Ca4AsPF2 (Pmm2)

Ca4AsPF2 was modelled from Ca2PF (Pmmn) by replacing 50% of the P by As in an ordered pattern.

We optimised the atoms and lattice with plane-wave r2SCAN in our DFT code, keeping the symmetry. We then ran the hybrid HSE06 (our DFT code) on the result. For comparison we relaxed it with PBEsol (our DFT code) and the machine-learned potential SevenNet-l3i5.

Computing times, on virtual CPUs of a shared AMD EPYC server
Method | k-points | One run
r2SCAN (our DFT code) | 7×6×3 | 54 s on 1 CPU
PBEsol (our DFT code) | 7×6×3 | 28 s on 1 CPU
MS0 (VASP) | 7×6×3 | not given
r2SCAN+D4 (our DFT code) | 7×6×3 | 26 s on 1 CPU
HSE06 (our DFT code) | 4×3×2 | 48 s on 1 CPU
B3LYP (our DFT code) | 4×3×2 | 51 s on 1 CPU
SevenNet-l3i5 | n/a | 3.8 s on 1 CPU
One run is the wall time to compute the 8-atom cell from scratch, at fixed geometry with those k-points, plus any analysis of its bands, orbitals and charges, which differs between methods.

The formation energy's elemental references include orthorhombic P.

The crystal is orthorhombic (Pmm2). Its primitive cell in fractional coordinates:
a, b, c = 3.93, 4.305, 10.278 Å; α, β, γ = 90°, 90°, 90°
F 0 0 0.4693
F 0.5 0.5 0.5262
As 0 0 0.8222
P 0.5 0.5 0.1794
Ca 0 0 0.1151
Ca 0.5 0.5 0.892
Ca 0 0.5 0.3859
Ca 0.5 0 0.61

Property | r2SCAN | HSE06 | PBEsol | SevenNet-l3i5
Band gap (eV) | 1.29 | 1.71 | 0.83 | n/a
Formation energy (eV/atom) | −2.417 | n/a | −2.191 | −2.166
Volume per atom (Å³) | 21.74 | n/a | 21.26 | 22.55
Bulk modulus (GPa) | n/a | n/a | 57 | 50
Harmonic-mean electron mass (m_e) | 0.332 | n/a | 0.276 | n/a
Harmonic-mean hole mass (m_e) | 0.38 | n/a | 0.31 | n/a
Shear modulus (GPa) | n/a | n/a | 32 | 28
Debye temperature from elasticity (K) | n/a | n/a | 394 | 371

In r2SCAN the gap is direct; the valence edge is mainly As p; the conduction edge is mainly Ca d. The hybrid B3LYP in our DFT code disagrees on the band gap, giving 2.21 eV.

At 0 K, r2SCAN finds no imaginary vibration at the zone centre.